Relaxed structures: CaSi2

In CaSi2, every Si atom was replaced by Ga or Ge. Each began in the structure of CaSi2, and the atoms and the lattice relaxed within its symmetry.

CaSi2 (R-3m), relaxed in LDA (ABINIT):
{"group": "R-3m", "cell": {"a": 3.776, "c": 15.458}, "sites": [["Ca", "3a", 0, 0, 0], ["Si", "6c", 0, 0, 0.1979]]}

CaGa2 (R-3m), unstable to distortion according to a learned potential, relaxed in PBEsol (VASP):
{"group": "R-3m", "cell": {"a": 3.723, "c": 17.802}, "sites": [["Ca", "3a", 0, 0, 0], ["Ga", "6c", 0, 0, 0.2093]]}

CaGa2 (R-3m), unstable to distortion according to a learned potential, relaxed in LDA (ABINIT):
{"group": "R-3m", "cell": {"a": 3.673, "c": 17.475}, "sites": [["Ca", "3a", 0, 0, 0], ["Ga", "6c", 0, 0, 0.2093]]}

CaGe2 (R-3m), relaxed in LDA (ABINIT):
{"group": "R-3m", "cell": {"a": 3.907, "c": 15.354}, "sites": [["Ca", "3a", 0, 0, 0], ["Ge", "6c", 0, 0, 0.2025]]}

CaGe2 (R-3m), relaxed in AM05 (SIESTA):
{"group": "R-3m", "cell": {"a": 3.975, "c": 15.601}, "sites": [["Ca", "3a", 0, 0, 0], ["Ge", "6c", 0, 0, 0.2027]]}

CaGa2 (R-3m), held on the lattice of CaSi2, relaxed in LDA (ABINIT):
{"group": "R-3m", "cell": {"a": 3.776, "c": 15.456}, "sites": [["Ca", "3a", 0, 0, 0], ["Ga", "6c", 0, 0, 0.2054]]}

CaGa2 (R-3m), held on the lattice of CaSi2, relaxed in AM05 (SIESTA):
{"group": "R-3m", "cell": {"a": 3.816, "c": 15.659}, "sites": [["Ca", "3a", 0, 0, 0], ["Ga", "6c", 0, 0, 0.2065]]}
